Crystal record: WMoCo3Ni3 (P3m1)

WMoCo3Ni3 was derived from WMoCo6 (P-6m2; itself made from WCo3 by substitution) by making a 2 + 2 superlattice of Co and Ni (0001) planes.

PBE: plane-wave DFT (VASP), gave the structure
MACE-MPA-0: machine-learned potential, relaxed for itself

Computing times, on virtual CPUs of a shared server
Method | k-points | One run
PBE (VASP) | 7×7×4 | 2.6 min on 6 CPUs
MACE-MPA-0 | n/a | under 1 s on 1 CPU
One run is the wall time to compute the 16-atom cell from scratch, at fixed geometry with those k-points, plus any analysis of its bands, orbitals and charges, which differs between methods.

The density of states is a broadened average over interpolated bands, and can be 20% or more from the value at the Fermi level itself. The properties listed below are for a state with no moment on Co or Ni.

The crystal is trigonal (P3m1). Its primitive cell in extended XYZ format, in Å:
16
Lattice="5.1062 0 0 -2.5531 4.4221 0 0 0 8.3004" pbc="T T T"
Ni 0 4.414 8.298
Ni -1.264 3.678 2.079
Ni 1.264 3.678 2.079
Ni -1.269 2.215 8.298
Ni 1.269 2.215 8.298
Ni 0 1.489 2.079
Co 0 4.394 4.156
Co -1.248 3.668 6.217
Co 1.248 3.668 6.217
Co -1.252 2.225 4.156
Co 1.252 2.225 4.156
Co 0 1.507 6.217
Mo 2.553 1.474 2.171
Mo 2.553 1.474 6.176
W 0 0 8.206
W 0 0 4.198

Property | PBE | MACE-MPA-0
Formation energy (eV/atom) | −0.069 | −0.071
Volume per atom (Å³) | 11.71 | 11.75
Bulk modulus (GPa) | n/a | 235
Density of states within 0.4 eV of E_F (states/eV per atom) | 0.98 | n/a

It has no band gap in PBE, and the states at the Fermi level are mainly Co d and Ni d.

At 0 K, MACE-MPA-0 finds no imaginary vibration in a supercell of 64 atoms.